Relaxed structures: Zr

In pure Zr, a fraction x of the Zr atoms was replaced by Ti. Every composition used one cell of 4 atoms, and the atoms and the lattice relaxed.

Zr3Ti (Imm2), relaxed in PBE (VASP):
{"group": "Imm2", "cell": {"a": 3.182, "b": 10.092, "c": 5.462}, "sites": [["Ti", "2b", 0, 0.5, 0.6623], ["Zr", "2a", 0, 0, 0.6789], ["Zr", "4d", 0, 0.2437, 0.3294]]}

ZrTi (C2/m), relaxed in PBE (VASP):
{"group": "C2/m", "cell": {"a": 11.188, "b": 3.124, "c": 5.302, "beta": 118.28}, "sites": [["Ti", "4i", 0.131, 0.5, 0.2993], ["Zr", "4i", 0.1196, 0, 0.8006]]}

ZrTi3 (Imm2), relaxed in PBE (VASP):
{"group": "Imm2", "cell": {"a": 3.037, "b": 9.568, "c": 5.199}, "sites": [["Ti", "2b", 0, 0.5, 0.3349], ["Ti", "4d", 0, 0.2451, 0.6704], ["Zr", "2a", 0, 0, 0.3243]]}
